Trigonal Co4Pd from first principles

The starting structure is that of Co (Fm-3m), with 1/5 of the Co replaced by Pd in one ordered arrangement.

How was it computed?
The geometry is from PBEsol (VASP, 450 eV cutoff) under symmetry constraints. Single-point runs followed with r2SCAN (VASP).

Computing times, on virtual CPUs of a shared Intel Xeon server
Method | k-points | One run
PBEsol (VASP) | 17×17×17 | 92 s on 16 CPUs
r2SCAN (VASP) | 17×17×17 | 15 min on 8 CPUs
One run is the wall time to compute the 5-atom cell from scratch, at fixed geometry with those k-points, plus any analysis of its bands, orbitals and charges, which differs between methods.

The density of states is a broadened average over interpolated bands, and can be 20% or more from the value at the Fermi level itself. The spins were started parallel.

Where are the atoms?
Trigonal, R-3m (No. 166, hexagonal axes), with a = 2.536 Å, c = 30.639 Å
Co 6c (0, 0, 0.4050), 6c (0, 0, 0.1992)
Pd 3a (0, 0, 0)

What does the calculation predict?
Property | Method and value
Formation energy (eV/atom) | PBEsol gives 0.086
Spin moment per atom (μB) | PBEsol gives 1.38, r2SCAN gives 1.54
Volume per atom (Å³) | PBEsol gives 11.38
Density of states at E_F (states/eV per atom) | PBEsol gives 0.96, r2SCAN gives 0.76

It has no band gap in PBEsol, and the states at the Fermi level are mainly Co d.

What is known of its stability?
In PBEsol it is unstable against its elements.